Relaxed structures: Ag7Cu

One point defect at a time was put into Ag7Cu: Cu vacancy; O interstitial. The perfect cell has 32 atoms. Its lattice was held, and the atoms relaxed.

Ag7Cu (I4/mmm), relaxed in r2SCAN:
{"group": "I4/mmm", "cell": {"a": 4.07, "c": 16.02}, "sites": [["Ag", "2b", 0, 0, 0.5], ["Ag", "4e", 0, 0, 0.2502], ["Ag", "8g", 0, 0.5, 0.1206], ["Cu", "2a", 0, 0, 0]]}

Ag7Cu (I4/mmm), relaxed in r2SCAN+rVV10:
{"group": "I4/mmm", "cell": {"a": 4.044, "c": 15.91}, "sites": [["Ag", "2b", 0, 0, 0.5], ["Ag", "4e", 0, 0, 0.2502], ["Ag", "8g", 0, 0.5, 0.1207], ["Cu", "2a", 0, 0, 0]]}

A neutral Cu vacancy in Ag7Cu (I4/mmm), 32-atom cell, relaxed in r2SCAN:
{"group": "C2/m", "cell": {"a": 11.51, "b": 11.51, "c": 8.511, "beta": 109.76}, "sites": [["Ag", "4g", 0, 0.2508, 0], ["Ag", "4i", 0.1244, 0, 0.4989], ["Ag", "4i", 0.1254, 0.5, 0.5004], ["Ag", "4i", 0.2494, 0.5, 0.9996], ["Ag", "8j", 0.0647, 0.375, 0.7586], ["Ag", "8j", 0.0649, 0.1246, 0.7598], ["Ag", "8j", 0.1245, 0.2498, 0.4978], ["Ag", "8j", 0.185, 0.1249, 0.2407], ["Ag", "8j", 0.1856, 0.3751, 0.2407], ["Cu", "2b", 0, 0.5, 0], ["Cu", "4e", 0.25, 0.25, 0]]}

A neutral Cu vacancy in Ag7Cu (I4/mmm), 32-atom cell, relaxed in PBEsol:
{"group": "C2/m", "cell": {"a": 11.376, "b": 11.376, "c": 8.422, "beta": 109.73}, "sites": [["Ag", "4g", 0, 0.2506, 0], ["Ag", "4i", 0.1246, 0, 0.4994], ["Ag", "4i", 0.1254, 0.5, 0.5005], ["Ag", "4i", 0.2496, 0.5, 0.9997], ["Ag", "8j", 0.0646, 0.1247, 0.7591], ["Ag", "8j", 0.0647, 0.375, 0.7581], ["Ag", "8j", 0.1245, 0.2498, 0.498], ["Ag", "8j", 0.1851, 0.1248, 0.2412], ["Ag", "8j", 0.1857, 0.375, 0.2413], ["Cu", "2b", 0, 0.5, 0], ["Cu", "4e", 0.25, 0.25, 0]]}

A neutral Cu vacancy in Ag7Cu (I4/mmm), 32-atom cell, relaxed in r2SCAN+rVV10:
{"group": "C2/m", "cell": {"a": 11.438, "b": 11.438, "c": 8.454, "beta": 109.77}, "sites": [["Ag", "4g", 0, 0.2507, 0], ["Ag", "4i", 0.1245, 0, 0.4993], ["Ag", "4i", 0.1254, 0.5, 0.5004], ["Ag", "4i", 0.2496, 0.5, 0.9996], ["Ag", "8j", 0.0647, 0.1245, 0.7599], ["Ag", "8j", 0.0647, 0.3749, 0.7583], ["Ag", "8j", 0.1245, 0.2497, 0.4981], ["Ag", "8j", 0.1848, 0.1247, 0.2406], ["Ag", "8j", 0.1856, 0.375, 0.2409], ["Cu", "2b", 0, 0.5, 0], ["Cu", "4e", 0.25, 0.25, 0]]}

A neutral O interstitial in Ag7Cu (I4/mmm), 32-atom cell, relaxed in r2SCAN:
33
Lattice="0 8.1391 0 8.1391 0 0 2.0348 -2.0348 -8.0099" pbc="T T T"
O 6.091 6.118 -6.445
Ag 2.033 0.052 -6.116
Ag 6.106 0.211 -6.076
Ag 4.018 2.037 -6.116
Ag 8.19 2.037 -6.134
Ag 6.106 3.871 -6.096
Ag 2.033 4.018 -6.134
Ag 3.859 6.103 -6.076
Ag 8.337 6.103 -6.096
Ag 8.145 0.005 -4.055
Ag 4.065 4.064 -4.055
Ag 4.066 0.004 -4.036
Ag 2.026 2.044 -4.025
Ag 6.117 2.049 -3.989
Ag 8.144 4.064 -4.046
Ag 2.021 6.092 -3.989
Ag 6.119 6.09 -4.004
Ag 2.012 0.004 -1.998
Ag 6.129 -0.002 -2.014
Ag 8.146 2.04 -1.96
Ag 4.065 2.058 -1.998
Ag 2.03 4.063 -1.96
Ag 6.112 4.072 -1.972
Ag 4.072 6.08 -2.014
Ag 8.137 6.097 -1.972
Cu 4.079 -0.01 -0.319
Cu 8.142 0.004 -0.088
Ag 6.101 2.031 -0.054
Cu 4.066 4.066 -0.088
Cu 8.143 4.065 -0.054
Ag 2.038 6.107 -0.054
Ag 6.099 6.109 -0.056
Ag 2.04 2.029 -0.038

A neutral O interstitial in Ag7Cu (I4/mmm), 32-atom cell, relaxed in PBEsol:
33
Lattice="0 8.0438 0 8.0438 0 0 2.011 -2.011 -7.9278" pbc="T T T"
O 6.019 6.047 -6.385
Ag 2.009 0.05 -6.052
Ag 3.972 2.013 -6.052
Ag 8.093 2.014 -6.067
Ag 2.008 3.973 -6.067
Ag 6.034 0.203 -6.006
Ag 6.035 3.833 -6.025
Ag 3.819 6.032 -6.006
Ag 8.233 6.031 -6.025
Ag 4.019 0.003 -3.996
Ag 8.049 0.004 -4.017
Ag 2.001 2.021 -3.985
Ag 4.018 4.017 -4.017
Ag 8.049 4.017 -4.004
Ag 6.048 6.017 -3.962
Ag 6.046 2.026 -3.947
Ag 1.996 6.02 -3.947
Ag 1.984 0.004 -1.989
Ag 6.063 -0.002 -2
Ag 4.017 2.038 -1.989
Ag 4.024 6.003 -2
Ag 8.051 2.017 -1.941
Ag 2.005 4.015 -1.941
Ag 6.042 4.024 -1.949
Ag 8.042 6.024 -1.949
Cu 4.03 -0.008 -0.331
Cu 8.047 0.003 -0.084
Cu 4.019 4.018 -0.084
Cu 8.049 4.017 -0.053
Ag 6.022 6.044 -0.052
Ag 2.023 1.999 -0.037
Ag 6.023 2.001 -0.05
Ag 2.021 6.043 -0.05

A neutral O interstitial in Ag7Cu (I4/mmm), 32-atom cell, relaxed in r2SCAN+rVV10:
33
Lattice="0 8.088 0 8.088 0 0 2.022 -2.022 -7.9552" pbc="T T T"
O 6.053 6.079 -6.399
Ag 2.02 0.051 -6.074
Ag 3.993 2.024 -6.074
Ag 8.139 2.024 -6.092
Ag 6.067 3.847 -6.052
Ag 2.02 3.993 -6.092
Ag 8.285 6.065 -6.052
Ag 6.067 0.209 -6.032
Ag 3.835 6.065 -6.032
Ag 4.041 0.003 -4.009
Ag 8.093 0.004 -4.029
Ag 2.013 2.031 -3.998
Ag 6.079 2.037 -3.961
Ag 4.04 4.039 -4.029
Ag 8.093 4.039 -4.018
Ag 2.007 6.053 -3.961
Ag 6.081 6.051 -3.978
Ag 1.997 0.005 -1.989
Ag 6.093 -0.003 -2.003
Ag 4.039 2.047 -1.989
Ag 6.074 4.046 -1.956
Ag 4.047 6.039 -2.003
Ag 8.086 6.058 -1.956
Ag 8.095 2.028 -1.946
Ag 2.016 4.037 -1.946
Cu 4.053 -0.009 -0.324
Cu 8.091 0.004 -0.087
Ag 6.058 2.014 -0.052
Cu 4.04 4.041 -0.087
Cu 8.093 4.039 -0.054
Ag 2.03 6.074 -0.052
Ag 6.057 6.075 -0.054
Ag 2.032 2.012 -0.036
